Relaxed structures: Ag2ClBr

Films of Ag2ClBr with (100) faces were cut to different thicknesses. Each has the bulk's composition, and bare surfaces. Indices refer to the conventional cell of the ordered crystal (Fmm2). On the tetragonal axes of the simpler crystal in which Cl and Br aren't told apart, (100) is of the type {110}. The in-plane lattice was held at the bulk's, and all atoms relaxed.

Ag2ClBr (Fmm2), relaxed in HSE06 (VASP):
{"group": "Fmm2", "cell": {"a": 11.753, "b": 12.429, "c": 7.194}, "sites": [["Ag", "8c", 0, 0.1389, 0.5052], ["Ag", "8d", 0.1416, 0, 0.0212], ["Br", "8c", 0, 0.1585, 0.8799], ["Cl", "8d", 0.1559, 0, 0.3813]]}

Ag2ClBr (Fmm2), relaxed in PBEsol (VASP):
{"group": "Fmm2", "cell": {"a": 11.229, "b": 11.821, "c": 7.201}, "sites": [["Ag", "8c", 0, 0.1236, 0.5179], ["Ag", "8d", 0.1282, 0, 0.028], ["Br", "8c", 0, 0.1693, 0.8714], ["Cl", "8d", 0.1673, 0, 0.3702]]}

Ag2ClBr (Fmm2), relaxed in r2SCAN (VASP):
{"group": "Fmm2", "cell": {"a": 11.392, "b": 12.055, "c": 7.32}, "sites": [["Ag", "8c", 0, 0.1239, 0.518], ["Ag", "8d", 0.1281, 0, 0.0275], ["Br", "8c", 0, 0.1694, 0.8717], ["Cl", "8d", 0.1669, 0, 0.3702]]}

The (100) surface of Ag2ClBr (Fmm2), 5.6 Å film, relaxed in HSE06 (VASP):
8
Lattice="7.1742 -0.1603 0 -3.4329 6.3016 0 0 0 16.7574" pbc="T T F"
Cl 3.307 5.429 6.433
Ag 2.061 3.383 6.948
Ag 5.704 0.611 8.379
Br 3.049 1.237 8.379
Br -0.299 3.276 8.379
Ag -2.073 5.349 8.379
Ag 2.061 3.383 9.81
Cl 3.307 5.429 10.324

The (100) surface of Ag2ClBr (Fmm2), 5.6 Å film, relaxed in PBEsol (VASP):
8
Lattice="6.9208 0 0 -3.1742 6.1499 0 0 0 16.7574" pbc="T T F"
Cl 3.295 5.408 6.382
Ag 2.093 3.435 7.022
Ag 5.61 0.706 8.379
Br 2.967 1.233 8.379
Br -0.266 3.202 8.379
Ag -1.946 5.309 8.379
Ag 2.093 3.435 9.735
Cl 3.295 5.408 10.375

The (100) surface of Ag2ClBr (Fmm2), 5.6 Å film, relaxed in r2SCAN (VASP):
8
Lattice="7.0517 -0.0096 0 -3.2428 6.2619 0 0 0 16.7574" pbc="T T F"
Cl 3.35 5.499 6.364
Ag 2.126 3.49 7
Ag 5.707 0.711 8.379
Br 3.023 1.256 8.379
Br -0.271 3.263 8.379
Ag -1.986 5.397 8.379
Ag 2.126 3.49 9.758
Cl 3.35 5.499 10.393

The (100) surface of Ag2ClBr (Fmm2), 11.2 Å film, relaxed in HSE06 (VASP):
16
Lattice="7.1742 -0.1603 0 -3.4329 6.3016 0 0 0 22.3719" pbc="T T F"
Cl 3.326 5.46 6.196
Ag 2.156 3.539 7.179
Ag 5.707 0.723 7.972
Ag -1.975 5.403 7.972
Br 3.086 1.256 8.298
Br -0.299 3.318 8.298
Cl 3.233 5.307 9.935
Ag 1.882 3.09 10.12
Ag 0.012 0.019 12.252
Cl 1.362 2.236 12.436
Br 5.005 0.087 14.074
Br -2.218 4.487 14.074
Ag 3.329 2.172 14.4
Ag 0.403 3.954 14.4
Ag 0.285 0.469 15.192
Cl 1.456 2.389 16.175

The (100) surface of Ag2ClBr (Fmm2), 11.2 Å film, relaxed in PBEsol (VASP):
16
Lattice="6.9208 0 0 -3.1742 6.1499 0 0 0 22.3719" pbc="T T F"
Cl 3.282 5.388 6.237
Ag 2.184 3.585 7.383
Ag 5.683 0.839 8.057
Ag -1.861 5.435 8.057
Br 3.047 1.248 8.355
Br -0.288 3.28 8.355
Cl 3.208 5.267 10.034
Ag 1.885 3.094 10.109
Ag 0.012 0.019 12.263
Cl 1.335 2.192 12.338
Br 4.759 0.205 14.017
Br -2 4.323 14.017
Ag 3.186 2.36 14.315
Ag 0.636 3.914 14.315
Ag 0.311 0.51 14.989
Cl 1.409 2.313 16.135

The (100) surface of Ag2ClBr (Fmm2), 11.2 Å film, relaxed in r2SCAN (VASP):
16
Lattice="7.0517 -0.0096 0 -3.2428 6.2619 0 0 0 22.3719" pbc="T T F"
Cl 3.337 5.477 6.173
Ag 2.216 3.638 7.331
Ag 5.784 0.855 8.001
Ag -1.893 5.532 8.001
Br 3.104 1.27 8.334
Br -0.295 3.341 8.334
Cl 3.259 5.349 9.992
Ag 1.914 3.141 10.111
Ag 0.009 0.015 12.261
Cl 1.354 2.223 12.379
Br 4.853 0.205 14.038
Br -2.043 4.406 14.038
Ag 3.254 2.396 14.37
Ag 0.637 3.991 14.37
Ag 0.312 0.512 15.041
Cl 1.432 2.351 16.199

The (100) surface of Ag2ClBr (Fmm2), 16.8 Å film, relaxed in HSE06 (VASP):
24
Lattice="7.1742 -0.1603 0 -3.4329 6.3016 0 0 0 27.9864" pbc="T T F"
Cl 3.369 5.53 6.046
Ag 2.191 3.597 6.989
Ag 5.754 0.773 7.846
Ag -1.952 5.468 7.846
Br 3.126 1.318 8.116
Br -0.263 3.383 8.116
Cl 3.273 5.373 9.818
Ag 1.927 3.164 9.917
Cl 1.348 2.212 12.193
Ag 3.722 6.109 12.227
Br 5.013 0.002 13.993
Ag 3.325 2.072 13.993
Ag 0.316 3.905 13.993
Br -2.298 4.456 13.993
Cl 1.348 2.212 15.794
Ag 3.722 6.109 15.759
Ag 1.927 3.164 18.069
Cl 3.273 5.373 18.168
Br 3.126 1.318 19.87
Br -0.263 3.383 19.87
Ag 5.754 0.773 20.14
Ag -1.952 5.468 20.14
Ag 2.191 3.597 20.997
Cl 3.369 5.53 21.94

The (100) surface of Ag2ClBr (Fmm2), 16.8 Å film, relaxed in PBEsol (VASP):
24
Lattice="6.9208 0 0 -3.1742 6.1499 0 0 0 27.9864" pbc="T T F"
Cl 3.343 5.487 6.238
Ag 2.231 3.662 7.321
Ag 5.714 0.877 8.108
Ag -1.841 5.48 8.108
Br 3.078 1.317 8.31
Br -0.242 3.339 8.31
Ag 1.956 3.21 10.034
Cl 3.263 5.356 10.109
Cl 1.289 2.116 12.162
Ag 3.726 6.117 12.488
Br 4.665 0.131 13.993
Ag 3.129 2.309 13.993
Ag 0.617 3.84 13.993
Br -2.023 4.206 13.993
Ag 3.726 6.117 15.498
Cl 1.289 2.116 15.824
Cl 3.263 5.356 17.877
Ag 1.956 3.21 17.952
Br 3.078 1.317 19.676
Br -0.242 3.339 19.676
Ag 5.714 0.877 19.879
Ag -1.841 5.48 19.879
Ag 2.231 3.662 20.665
Cl 3.343 5.487 21.749

The (100) surface of Ag2ClBr (Fmm2), 16.8 Å film, relaxed in r2SCAN (VASP):
24
Lattice="7.0517 -0.0096 0 -3.2428 6.2619 0 0 0 27.9864" pbc="T T F"
Cl 3.406 5.591 6.141
Ag 2.269 3.725 7.224
Ag 5.832 0.914 8.018
Ag -1.863 5.602 8.018
Br 3.151 1.356 8.245
Br -0.24 3.422 8.245
Ag 1.993 3.271 9.991
Cl 3.321 5.451 10.031
Cl 1.295 2.126 12.136
Ag 3.77 6.189 12.461
Br 4.738 0.091 13.993
Ag 3.169 2.303 13.993
Ag 0.593 3.872 13.993
Br -2.092 4.252 13.993
Ag 3.77 6.189 15.525
Cl 1.295 2.126 15.851
Ag 1.993 3.271 17.995
Cl 3.321 5.451 17.956
Br 3.151 1.356 19.742
Br -0.24 3.422 19.742
Ag 5.832 0.914 19.969
Ag -1.863 5.602 19.969
Ag 2.269 3.725 20.762
Cl 3.406 5.591 21.846
